Be3ZnS3Se (R3m)

The starting structure is that of Be3ZnS4 (R3m), with 1/4 of the S replaced by Se in one ordered arrangement.

The geometry is from PBEsol (420 eV cutoff) under symmetry constraints. Single-point runs followed with the hybrid r2SCANh. Values from the machine-learned potential PET-OMat-S and r2SCAN follow a separate relaxation.

Computing times, on virtual CPUs of a shared Intel Xeon (Granite Rapids) server
Method | k-points | One run
PBEsol | 8×8×8 | 84 s on 1 CPU
r2SCAN | 8×8×8 | 64 s on 1 CPU
r2SCANh | 4×4×4 | 2.4 min on 2 CPUs
PET-OMat-S | n/a | under 1 s on 1 CPU
One run is the wall time to compute the 8-atom cell from scratch, at fixed geometry with those k-points, plus any analysis of its bands, orbitals and charges, which differs between methods.

The formation energy's elemental references include the S8 molecule.

{"space_group": "R3m (No. 160, hexagonal axes)", "abc_angstrom": [3.556, 3.556, 35.257], "angles": [90, 90, 120], "sites": [["Be", "3a", 0, 0, 0.2455], ["Be", "3a", 0, 0, 0.5007], ["Be", "3a", 0, 0, 0.7564], ["S", "3a", 0, 0, 0.9306], ["S", "3a", 0, 0, 0.1861], ["S", "3a", 0, 0, 0.4414], ["Zn", "3a", 0, 0, 0.9954], ["Se", "3a", 0, 0, 0.6938]]}

Zn has 1 S at 2.28 and 3 Se at 2.34 Å.

Property | Method and value
Band gap (eV) | PBEsol gives 1.37, r2SCANh gives 2.45, r2SCAN gives 2.02
Formation energy (eV/atom) | PBEsol gives −0.909, PET-OMat-S gives −0.887, r2SCAN gives −1.046
Volume per atom (Å³) | PBEsol gives 16.09, PET-OMat-S gives 16.59, r2SCAN gives 16.41
Mean static permittivity | PBEsol gives 8.2, r2SCAN gives 7.9
Bulk modulus (GPa) | PBEsol gives 85, PET-OMat-S gives 79, r2SCAN gives 86
Harmonic-mean electron mass (m_e) | PBEsol gives 0.380, r2SCAN gives 0.385

In PBEsol the gap is indirect; the valence edge is mainly Se p.

At 0 K, PBEsol finds no imaginary vibration at the zone centre.